Relaxed structures: Y2Sc4O9

One point defect at a time was put into Y2Sc4O9: Sc-on-Y antisite (site 2 of 2); O interstitial. The perfect cell has 30 atoms. Its lattice was held, and the atoms relaxed.

Y2Sc4O9 (Cm), relaxed in HSE06:
{"group": "Cm", "cell": {"a": 13.52, "b": 3.279, "c": 8.166, "beta": 99.47}, "sites": [["O", "2a", 0.0219, 0.5, 0.6275], ["O", "2a", 0.1251, 0, 0.2925], ["O", "2a", 0.1788, 0, 0.993], ["O", "2a", 0.1877, 0, 0.6386], ["O", "2a", 0.2868, 0.5, 0.3899], ["O", "2a", 0.3312, 0.5, 0.0519], ["O", "2a", 0.3731, 0.5, 0.7071], ["O", "2a", 0.4577, 0, 0.3204], ["O", "2a", 0.4988, 0, 0.9921], ["Sc", "2a", 0.1361, 0.5, 0.4877], ["Sc", "2a", 0.2009, 0.5, 0.1507], ["Sc", "2a", 0.3692, 0, 0.5008], ["Sc", "2a", 0.4746, 0.5, 0.1784], ["Y", "2a", 0.0432, 0, 0.8026], ["Y", "2a", 0.315, 0, 0.8668]]}

Y2Sc4O9 (Cm), relaxed in PBEsol:
{"group": "Cm", "cell": {"a": 13.416, "b": 3.271, "c": 8.145, "beta": 99.59}, "sites": [["O", "2a", 0.0202, 0.5, 0.6283], ["O", "2a", 0.1269, 0, 0.2917], ["O", "2a", 0.179, 0, 0.9926], ["O", "2a", 0.1859, 0, 0.6376], ["O", "2a", 0.2881, 0.5, 0.3889], ["O", "2a", 0.3316, 0.5, 0.0528], ["O", "2a", 0.3718, 0.5, 0.7074], ["O", "2a", 0.4618, 0, 0.3233], ["O", "2a", 0.4994, 0, 0.9929], ["Sc", "2a", 0.1328, 0.5, 0.4851], ["Sc", "2a", 0.2005, 0.5, 0.1508], ["Sc", "2a", 0.3684, 0, 0.5012], ["Sc", "2a", 0.4755, 0.5, 0.1783], ["Y", "2a", 0.0433, 0, 0.8027], ["Y", "2a", 0.3147, 0, 0.8663]]}

A neutral Sc-on-Y antisite (site 2 of 2) in Y2Sc4O9 (Cm), 30-atom cell, relaxed in HSE06:
30
Lattice="0 -6.5584 0 6.7595 -1.6396 0.0643 -1.4197 -3.2792 8.0412" pbc="T T T"
O 0.21 -1.636 0.047
O 4.445 -4.815 0.373
O 4.394 -1.746 0.372
Sc 2.549 -4.9 1.232
Sc 2.434 -1.659 1.174
Sc 6.134 -8.199 1.495
Sc 6.156 -4.916 1.497
O 1.278 -3.308 2.348
O 1.248 -6.533 2.402
O 5.643 -6.556 2.596
O 5.705 -3.279 2.628
O 3.292 -8.202 3.162
O 3.33 -4.905 3.191
Sc 1.189 -4.922 3.947
Sc 1.171 -8.186 3.956
Sc 4.259 -3.26 4.033
Sc 4.261 -6.559 4.145
O -0.564 -4.911 5.035
O -0.629 -8.205 5.055
O 1.679 -3.267 5.148
O 1.662 -6.568 5.207
O 4.011 -8.091 5.783
O 4.009 -5.046 5.813
Y -0.575 -6.55 6.462
Y -0.565 -3.288 6.485
Y 3.056 -9.842 7.013
Sc 2.927 -6.561 6.991
O 1.037 -6.599 7.948
O 1.053 -9.803 8.021
O 5.299 -9.847 8.022

A neutral Sc-on-Y antisite (site 2 of 2) in Y2Sc4O9 (Cm), 30-atom cell, relaxed in PBEsol:
30
Lattice="0 -6.5423 0 6.7078 -1.6356 0.0538 -1.4211 -3.2712 8.0203" pbc="T T T"
O 0.203 -1.632 0.048
O 4.413 -4.808 0.376
O 4.367 -1.737 0.376
Sc 2.523 -4.89 1.223
Sc 2.421 -1.653 1.173
Sc 6.098 -8.18 1.482
Sc 6.119 -4.905 1.484
O 1.295 -3.295 2.327
O 1.268 -6.522 2.374
O 5.68 -6.54 2.625
O 5.723 -3.272 2.646
O 3.291 -8.179 3.137
O 3.323 -4.897 3.163
Sc 1.101 -8.167 3.918
Sc 1.111 -4.91 3.9
Sc 4.208 -3.254 4.017
Sc 4.208 -6.543 4.135
O -0.596 -4.899 5.037
O -0.664 -8.185 5.053
O 1.629 -3.26 5.114
O 1.61 -6.552 5.173
O 3.947 -8.067 5.768
O 3.946 -5.034 5.793
Y -0.58 -6.533 6.449
Y -0.571 -3.28 6.472
Y 3.015 -9.817 6.979
Sc 2.892 -6.545 6.962
O 1.025 -6.579 7.92
O 1.037 -9.782 7.988
O 5.255 -9.822 8.002

A neutral Sc-on-Y antisite (site 2 of 2) in Y2Sc4O9 (Cm), 30-atom cell, relaxed in r2SCAN:
30
Lattice="0 -6.5687 0 6.7632 -1.6422 0.0631 -1.422 -3.2844 8.0595" pbc="T T T"
O 0.2 -1.639 0.045
O 4.448 -4.824 0.382
O 4.401 -1.747 0.381
Sc 2.546 -4.908 1.235
Sc 2.442 -1.661 1.182
Sc 6.143 -8.213 1.497
Sc 6.163 -4.924 1.499
O 1.289 -3.31 2.347
O 1.261 -6.546 2.397
O 5.676 -6.566 2.619
O 5.734 -3.285 2.649
O 3.304 -8.215 3.164
O 3.338 -4.914 3.191
Sc 1.162 -4.93 3.939
Sc 1.144 -8.2 3.95
Sc 4.255 -3.267 4.043
Sc 4.254 -6.569 4.157
O -0.576 -4.92 5.05
O -0.642 -8.217 5.07
O 1.654 -6.578 5.209
O 1.668 -3.273 5.151
O 4.003 -8.102 5.799
O 4.002 -5.052 5.826
Y -0.574 -6.559 6.479
Y -0.564 -3.293 6.501
Y 3.053 -9.857 7.023
Sc 2.93 -6.571 7.006
O 5.307 -9.861 8.047
O 1.054 -9.821 8.036
O 1.041 -6.606 7.963

A neutral O interstitial in Y2Sc4O9 (Cm), 30-atom cell, relaxed in HSE06:
31
Lattice="0 -6.5584 0 6.7595 -1.6396 0.0643 -1.4197 -3.2792 8.0412" pbc="T T T"
O 2.439 -3.248 0.025
O 2.491 -6.456 0.087
O 0.111 -1.622 0.064
O 4.48 -4.819 0.52
O 4.438 -1.652 0.49
Sc 2.6 -4.849 1.313
Sc 2.543 -1.591 1.267
Sc 6.158 -8.214 1.541
Sc 6.233 -4.883 1.531
O 1.279 -6.578 2.421
O 1.308 -3.29 2.472
O 5.837 -6.552 2.684
O 5.825 -3.267 2.733
O 3.426 -8.161 3.15
O 3.381 -4.913 3.225
Sc 1.074 -8.138 3.868
Sc 1.004 -5.029 3.869
Sc 4.317 -6.562 4.118
Sc 4.283 -3.284 4.165
O -0.53 -8.3 5.131
O -0.64 -4.955 5.077
O 2.238 -2.851 5.122
O 1.573 -6.607 5.153
O 1.475 -3.961 5.591
O 4.151 -8.106 5.819
O 4.083 -4.914 5.806
Y -0.501 -6.596 6.477
Y -0.567 -3.342 6.59
Y 2.987 -6.517 6.973
Y 3.137 -9.792 7.137
O 5.329 -9.828 8.085

A neutral O interstitial in Y2Sc4O9 (Cm), 30-atom cell, relaxed in PBEsol:
31
Lattice="0 -6.5423 0 6.7078 -1.6356 0.0538 -1.4211 -3.2712 8.0203" pbc="T T T"
O 2.419 -3.243 0.022
O 2.471 -6.447 0.08
O 0.109 -1.623 0.06
O 4.439 -4.809 0.519
O 4.4 -1.651 0.486
Sc 2.564 -4.842 1.305
Sc 2.511 -1.593 1.26
Sc 6.11 -8.192 1.531
Sc 6.189 -4.872 1.513
O 1.283 -6.558 2.407
O 1.309 -3.278 2.462
O 5.794 -6.534 2.672
O 5.792 -3.259 2.718
O 3.398 -8.145 3.136
O 3.349 -4.896 3.214
Sc 1.055 -8.116 3.844
Sc 0.985 -5.009 3.842
Sc 4.26 -6.545 4.105
Sc 4.248 -3.277 4.155
O 2.22 -9.372 5.109
O -0.54 -8.28 5.113
O 1.56 -6.588 5.134
O -0.648 -4.942 5.062
O 1.443 -3.961 5.57
O 4.105 -8.086 5.795
O 4.034 -4.899 5.782
Y -0.499 -6.581 6.453
Y -0.574 -3.333 6.574
Y 2.958 -6.502 6.953
Y 3.101 -9.769 7.115
O 5.287 -9.803 8.06

A neutral O interstitial in Y2Sc4O9 (Cm), 30-atom cell, relaxed in r2SCAN:
31
Lattice="0 -6.5687 0 6.7632 -1.6422 0.0631 -1.422 -3.2844 8.0595" pbc="T T T"
O 2.491 -6.465 0.087
O 0.106 -1.627 0.06
O 4.478 -4.824 0.527
O 4.439 -1.653 0.497
Sc 2.59 -4.854 1.316
Sc 2.54 -1.594 1.272
Sc 6.161 -8.22 1.545
Sc 6.234 -4.888 1.532
O 1.284 -6.581 2.422
O 1.311 -3.292 2.472
O 5.832 -6.557 2.687
O 5.83 -3.268 2.739
O 3.42 -8.178 3.16
O 3.374 -4.917 3.235
Sc 1.072 -8.15 3.868
Sc 1.011 -5.028 3.873
Sc 4.309 -6.571 4.127
Sc 4.286 -3.29 4.179
O -0.526 -8.317 5.139
O -0.642 -4.965 5.08
O 2.233 -2.863 5.131
O 1.586 -6.621 5.159
O 1.482 -4.004 5.625
O 4.151 -8.125 5.829
O 4.088 -4.919 5.816
Y -0.496 -6.608 6.488
Y -0.564 -3.349 6.605
Y 2.992 -6.524 6.989
Y 3.138 -9.805 7.155
O 5.338 -9.841 8.107
O 1.018 -6.533 8.081
